Relaxed structures: ScBi2FeO6

In ScBi2FeO6, one Fe atom in 4 was replaced by Al, Mn or Sn. All runs used one cell of 40 atoms, in which the atoms and the lattice relaxed.

Al substituting for Fe in ScBi2FeO6 (R3), 1 in 4, spin-polarized, not the ground state, relaxed in PBEsol:
{"group": "R3", "cell": {"a": 11.231, "c": 13.992}, "sites": [["Al", "3a", 0, 0, 0.7821], ["Bi", "3a", 0, 0, 0.5033], ["Bi", "3a", 0, 0, 0.9994], ["Bi", "9b", 0.0036, 0.5012, 0.5009], ["Bi", "9b", 0.1658, 0.3354, 0.3336], ["Fe", "9b", 0.1662, 0.8328, 0.1114], ["O", "9b", 0.046, 0.18, 0.2151], ["O", "9b", 0.048, 0.6818, 0.2156], ["O", "9b", 0.0504, 0.3791, 0.7131], ["O", "9b", 0.0512, 0.8842, 0.7157], ["O", "9b", 0.1263, 0.6765, 0.7178], ["O", "9b", 0.1289, 0.4506, 0.2113], ["O", "9b", 0.152, 0.045, 0.8758], ["O", "9b", 0.159, 0.122, 0.3841], ["Sc", "3a", 0, 0, 0.2799], ["Sc", "9b", 0.0004, 0.5009, 0.2789]]}

Mn substituting for Fe in ScBi2FeO6 (R3), 1 in 4, spin-polarized, not the ground state, relaxed in PBEsol:
40
Lattice="4.7618 -5.7374 3.3268 4.6465 0.0158 -6.4587 4.6483 5.5789 3.217" pbc="T T T"
Bi 4.657 0.033 -6.405
O 5.303 1.252 -4.399
O 5.388 -1.733 -3.595
Fe 6.233 -0.026 -3.203
O 7.7 1.489 -2.925
O 7.608 -4.221 -2.734
O 7.7 -1.108 -2.013
O 7.744 4.524 -2.017
Sc 8.598 2.747 -1.595
Sc 8.596 -2.867 -1.544
O 5.429 0.419 -1.479
O 3.073 -1.34 -1.299
O 10.03 1.209 -1.304
O 2.965 1.686 -0.476
O 10.075 -1.747 -0.362
Sc 3.92 -0.032 0.021
Bi 7.09 -5.701 0.07
Mn 11 -0.123 0.064
Bi 7.042 -0.046 0.054
O 7.654 2.243 0.138
O 7.698 -3.354 0.21
O 5.307 4.033 0.434
O 5.358 -1.633 0.464
O 5.395 -4.567 1.19
O 5.344 1.099 1.205
Bi 2.403 -2.862 1.646
Bi 9.341 2.713 1.649
Fe 6.224 2.787 1.615
Fe 6.241 -2.89 1.669
Bi 9.36 -2.9 1.715
O 2.954 -0.508 1.74
O 10.069 0.208 1.707
O 7.683 -1.436 2.097
O 7.669 1.623 2.801
Sc 8.605 -0.106 3.322
Bi 4.701 -0.042 3.267
O 5.435 3.285 3.335
O 5.392 -2.565 3.39
Bi 7.078 -2.969 4.905
O 7.659 -0.562 5.096

Sn substituting for Fe in ScBi2FeO6 (R3), 1 in 4, spin-polarized, not the ground state, relaxed in PBEsol:
{"group": "R3", "cell": {"a": 11.352, "c": 14.141}, "sites": [["Bi", "3a", 0, 0, 0.0068], ["Bi", "3a", 0, 0, 0.5001], ["Bi", "9b", 0.0019, 0.4987, 0.9958], ["Bi", "9b", 0.1719, 0.8269, 0.8338], ["Fe", "9b", 0.1665, 0.3365, 0.1098], ["O", "9b", 0.0462, 0.176, 0.2133], ["O", "9b", 0.0462, 0.87, 0.7143], ["O", "9b", 0.0478, 0.6818, 0.2156], ["O", "9b", 0.0514, 0.3761, 0.7148], ["O", "9b", 0.1292, 0.4518, 0.2129], ["O", "9b", 0.1306, 0.6766, 0.7173], ["O", "9b", 0.1528, 0.0359, 0.8816], ["O", "9b", 0.1573, 0.1207, 0.3831], ["Sc", "3a", 0, 0, 0.2821], ["Sc", "9b", 0.166, 0.8322, 0.6118], ["Sn", "3a", 0, 0, 0.7828]]}
